Relaxed structures: Ge3Si

In Ge3Si, every Si atom was replaced by C or Sn. Each began in the structure of Ge3Si, and the atoms and the lattice relaxed within its symmetry.

Ge3Si (P-4m2), relaxed in AM05 (VASP):
{"group": "P-4m2", "cell": {"a": 3.983, "c": 5.629}, "sites": [["Ge", "1c", 0.5, 0.5, 0.5], ["Ge", "2g", 0, 0.5, 0.2439], ["Si", "1a", 0, 0, 0]]}

Ge3C (P-4m2), relaxed in AM05 (VASP):
{"group": "P-4m2", "cell": {"a": 3.61, "c": 5.251}, "sites": [["C", "1a", 0, 0, 0], ["Ge", "1c", 0.5, 0.5, 0.5], ["Ge", "2g", 0, 0.5, 0.2051]]}

Ge3Sn (P-4m2), relaxed in AM05 (VASP):
{"group": "P-4m2", "cell": {"a": 4.186, "c": 5.947}, "sites": [["Ge", "1c", 0.5, 0.5, 0.5], ["Ge", "2g", 0, 0.5, 0.2672], ["Sn", "1a", 0, 0, 0]]}
